Relaxed structures: La2Rh3AuGa4

One point defect at a time was put into La2Rh3AuGa4: Au-on-La antisite; O interstitial. The perfect cell has 30 atoms. Its lattice was held, and the atoms relaxed.

A neutral Au-on-La antisite in La2Rh3AuGa4 (P-4m2), 30-atom cell, relaxed in r2SCAN:
30
Lattice="4.3165 -4.3165 0 8.633 4.3165 0 0 0 10.3535" pbc="T T T"
Au 6.475 -2.158 0.023
Rh 4.317 0 0.093
Ga 10.791 0 1.244
Ga 2.105 -0.01 1.439
Ga 6.528 0.01 1.439
La 4.289 -2.153 2.584
La 4.344 2.153 2.584
Au 8.633 2.158 3.381
Rh 10.791 0 3.7
Rh 2.052 -0.102 3.9
Rh 6.581 0.102 3.9
Ga 6.475 -2.158 5.052
Ga 4.317 0 5.063
Ga 8.75 -0.015 5.169
Ga 12.833 0.015 5.169
Ga 10.797 2.048 5.167
Ga 6.469 2.268 5.167
Rh 4.329 -2.136 6.452
Rh 4.304 2.136 6.452
Rh 8.633 2.158 6.451
La 2.131 0.008 7.643
La 6.502 -0.008 7.643
La 10.791 0 7.794
Ga 8.633 2.158 8.926
Ga 4.344 -2.152 8.977
Ga 8.606 -2.164 8.977
Au 2.143 -2.089 10.302
Rh 8.628 0.018 10.332
Au 6.49 2.089 10.302
Rh 8.638 4.298 10.332

A neutral Au-on-La antisite in La2Rh3AuGa4 (P-4m2), 30-atom cell, relaxed in PBEsol:
30
Lattice="4.1835 -4.1835 0 8.367 4.1835 0 0 0 10.7009" pbc="T T T"
Rh 4.207 -4.129 0
Au 6.275 -2.092 0.025
Rh 8.343 -0.055 0
Rh 4.183 0 0.016
Ga 10.459 0 1.369
Ga 2.072 -0.016 1.517
Ga 6.295 0.016 1.517
La 4.148 -2.136 2.781
La 8.402 -2.047 2.781
Au 8.367 2.092 3.149
Rh 10.459 0 3.817
Rh 1.996 -0.085 3.969
Rh 6.371 0.085 3.969
Ga 4.183 0 5.249
Ga 6.275 -2.092 5.26
Ga 8.451 0.107 5.345
Ga 10.339 2.011 5.329
Ga 6.395 2.173 5.329
Ga 8.283 4.077 5.345
Rh 4.132 -2.125 6.647
Rh 8.418 -2.059 6.647
Rh 8.367 2.092 6.953
La 2.067 -0.028 7.835
La 6.299 0.028 7.835
La 10.459 0 8.026
Ga 4.247 -2.054 9.176
Ga 4.12 2.054 9.176
Ga 8.367 2.092 9.396
Au 2.156 -2.044 10.677
Au 6.211 2.044 10.677

A neutral O interstitial in La2Rh3AuGa4 (P-4m2), 30-atom cell, relaxed in r2SCAN:
31
Lattice="4.3165 -4.3165 0 8.633 4.3165 0 0 0 10.3535" pbc="T T T"
Rh 0 0 0.044
Rh 4.308 0.025 0.011
Rh 8.642 -0.025 0.011
Au 2.158 -2.158 0.071
Au 6.578 -2.157 0.083
Au 6.372 2.157 0.083
Ga 2.16 0.01 1.429
Ga 6.475 0 1.398
Ga 10.789 -0.01 1.429
La 4.334 -2.166 2.614
La 8.615 2.166 2.614
La 4.317 2.158 2.751
Rh 10.744 -0.061 3.926
Rh 6.475 0 3.882
Rh 2.206 0.061 3.926
Ga 2.158 -2.158 5.017
Ga 0 0 5.15
Ga 4.353 -0.068 5.239
Ga 8.597 0.068 5.239
Ga 6.421 -2.12 5.258
Ga 6.528 2.12 5.258
Rh 4.317 2.158 6.428
Rh 4.389 -2.217 6.583
Rh 8.56 2.217 6.583
O 2.158 -2.158 6.988
La 2.181 0.013 7.777
La 6.475 0 7.778
La 10.768 -0.013 7.777
Ga 4.317 2.158 8.915
Ga 4.396 -2.147 9.117
Ga 8.553 2.147 9.117

A neutral O interstitial in La2Rh3AuGa4 (P-4m2), 30-atom cell, relaxed in PBEsol:
31
Lattice="4.1835 -4.1835 0 8.367 4.1835 0 0 0 10.7009" pbc="T T T"
Au 2.092 -2.092 0.039
Rh 0 0 0.039
Au 6.303 -2.103 0.081
Rh 4.177 -0.007 0.053
Rh 8.374 0.007 0.053
Au 6.247 2.103 0.081
Ga 2.081 -0.012 1.514
Ga 6.275 0 1.482
Ga 10.47 0.012 1.514
La 4.203 -2.08 2.78
La 4.183 2.092 2.82
La 8.347 2.08 2.78
Rh 10.423 -0.06 4
Rh 6.275 0 3.959
Rh 2.127 0.06 4
Ga 2.092 -2.092 5.192
Ga 0 0 5.342
Ga 6.286 -2.055 5.419
Ga 4.21 0.007 5.408
Ga 8.34 -0.007 5.408
Ga 6.264 2.055 5.419
Rh 4.273 -2.113 6.783
Rh 4.183 2.092 6.826
Rh 8.278 2.113 6.783
O 2.092 -2.092 7.186
La 2.111 0.041 8.014
La 6.275 0 7.995
La 10.439 -0.041 8.014
Ga 4.228 -2.086 9.322
Ga 4.183 2.092 9.308
Ga 8.322 2.086 9.322
